Relaxed structures: Ti2Se3Te

In Ti2Se3Te, every Ti atom was replaced by V, Sn or W. Each began in the structure of Ti2Se3Te, and the atoms and the lattice relaxed within its symmetry.

Ti2Se3Te (P-6m2), relaxed in r2SCAN+rVV10 (VASP):
{"group": "P-6m2", "cell": {"a": 3.551, "c": 26.026}, "sites": [["Se", "2g", 0, 0, 0.0608], ["Se", "2i", "2/3", "1/3", 0.1811], ["Se", "2i", "2/3", "1/3", 0.3028], ["Te", "2g", 0, 0, 0.4297], ["Ti", "1e", "2/3", "1/3", 0], ["Ti", "1f", "2/3", "1/3", 0.5], ["Ti", "2g", 0, 0, 0.2417]]}

V2Se3Te (P-6m2), spin-polarized, relaxed in rev-vdW-DF2 (VASP):
{"group": "P-6m2", "cell": {"a": 3.373, "c": 25.805}, "sites": [["Se", "2g", 0, 0, 0.0612], ["Se", "2i", "2/3", "1/3", 0.1806], ["Se", "2i", "2/3", "1/3", 0.3029], ["Te", "2g", 0, 0, 0.4289], ["V", "1e", "2/3", "1/3", 0], ["V", "1f", "2/3", "1/3", 0.5], ["V", "2g", 0, 0, 0.2416]]}

Sn2Se3Te (P-6m2), unstable to distortion according to a learned potential, relaxed in rev-vdW-DF2 (VASP):
{"group": "P-6m2", "cell": {"a": 3.942, "c": 23.643}, "sites": [["Se", "2g", 0, 0, 0.0737], ["Se", "2i", "2/3", "1/3", 0.1698], ["Se", "2i", "2/3", "1/3", 0.3192], ["Sn", "1e", "2/3", "1/3", 0], ["Sn", "1f", "2/3", "1/3", 0.5], ["Sn", "2g", 0, 0, 0.2417], ["Te", "2g", 0, 0, 0.4158]]}

W2Se3Te (P-6m2), relaxed in r2SCAN+rVV10 (VASP):
{"group": "P-6m2", "cell": {"a": 3.361, "c": 26.913}, "sites": [["Se", "2g", 0, 0, 0.0612], ["Se", "2i", "2/3", "1/3", 0.1816], ["Se", "2i", "2/3", "1/3", 0.3041], ["Te", "2g", 0, 0, 0.4303], ["W", "1e", "2/3", "1/3", 0], ["W", "1f", "2/3", "1/3", 0.5], ["W", "2g", 0, 0, 0.2428]]}

W2Se3Te (P-6m2), relaxed in rev-vdW-DF2 (VASP):
{"group": "P-6m2", "cell": {"a": 3.358, "c": 26.73}, "sites": [["Se", "2g", 0, 0, 0.0624], ["Se", "2i", "2/3", "1/3", 0.1808], ["Se", "2i", "2/3", "1/3", 0.3056], ["Te", "2g", 0, 0, 0.429], ["W", "1e", "2/3", "1/3", 0], ["W", "1f", "2/3", "1/3", 0.5], ["W", "2g", 0, 0, 0.2432]]}

Sn2Se3Te (P-6m2), held on the lattice of Ti2Se3Te, relaxed in r2SCAN+rVV10 (VASP):
{"group": "P-6m2", "cell": {"a": 3.551, "c": 26.022}, "sites": [["Se", "2g", 0, 0, 0.067], ["Se", "2i", "2/3", "1/3", 0.1707], ["Se", "2i", "2/3", "1/3", 0.305], ["Sn", "1e", "2/3", "1/3", 0], ["Sn", "1f", "2/3", "1/3", 0.5], ["Sn", "2g", 0, 0, 0.2373], ["Te", "2g", 0, 0, 0.4146]]}

Sn2Se3Te (P-6m2), held on the lattice of Ti2Se3Te, relaxed in rev-vdW-DF2 (VASP):
{"group": "P-6m2", "cell": {"a": 3.529, "c": 25.672}, "sites": [["Se", "2g", 0, 0, 0.071], ["Se", "2i", "2/3", "1/3", 0.1664], ["Se", "2i", "2/3", "1/3", 0.3092], ["Sn", "1e", "2/3", "1/3", 0], ["Sn", "1f", "2/3", "1/3", 0.5], ["Sn", "2g", 0, 0, 0.237], ["Te", "2g", 0, 0, 0.4086]]}
